Relaxed structures: Ta2NbN3

The amount of Bi in Ta2NbN3 was varied, by putting it in place of one Ta atom (3-fold site) in cells of 36, 18 and 12 atoms. In each cell the atoms and the lattice relaxed.

Bi substituting for Ta (3-fold site) in Ta2NbN3 (P-6), 8.33% Bi, relaxed in PBE:
{"group": "R3", "cell": {"a": 9.151, "c": 17.509}, "sites": [["Bi", "3a", 0, 0, 0.3332], ["N", "9b", 0.0446, 0.5208, 0], ["N", "9b", 0.0719, 0.5351, 0.3334], ["N", "9b", 0.0722, 0.5337, 0.6667], ["N", "9b", 0.0736, 0.5349, 0.1653], ["N", "9b", 0.0742, 0.5353, 0.5005], ["N", "9b", 0.0742, 0.535, 0.8342], ["Nb", "9b", 0.0012, 0.6638, 0.2495], ["Nb", "9b", 0.0014, 0.6641, 0.4172], ["Ta", "3a", 0, 0, 0.0003], ["Ta", "3a", 0, 0, 0.1638], ["Ta", "3a", 0, 0, 0.5026], ["Ta", "3a", 0, 0, 0.6663], ["Ta", "3a", 0, 0, 0.8334], ["Ta", "9b", 0.0011, 0.3374, 0.417], ["Ta", "9b", 0.0011, 0.3375, 0.2497]]}

Bi substituting for Ta (3-fold site) in Ta2NbN3 (P-6), 16.7% Bi, relaxed in PBE:
{"group": "R3", "cell": {"a": 9.261, "c": 8.718}, "sites": [["Bi", "3a", 0, 0, 0.6667], ["N", "9b", 0.1866, 0.3763, 0.3342], ["N", "9b", 0.2006, 0.4062, 0.6635], ["N", "9b", 0.2019, 0.4062, 0.0025], ["Nb", "9b", 0.0006, 0.6705, 0.1668], ["Ta", "3a", 0, 0, 0.005], ["Ta", "3a", 0, 0, 0.3267], ["Ta", "9b", 0.0005, 0.3296, 0.1667]]}

Bi substituting for Ta (3-fold site) in Ta2NbN3 (P-6), 25% Bi, relaxed in PBE:
{"group": "P-6", "cell": {"a": 5.41, "c": 5.763}, "sites": [["Bi", "1a", 0, 0, 0], ["N", "3j", 0.0024, 0.4483, 0], ["N", "3k", 0.0048, 0.3912, 0.5], ["Nb", "2i", "2/3", "1/3", 0.2534], ["Ta", "1b", 0, 0, 0.5], ["Ta", "2h", "1/3", "2/3", 0.2514]]}
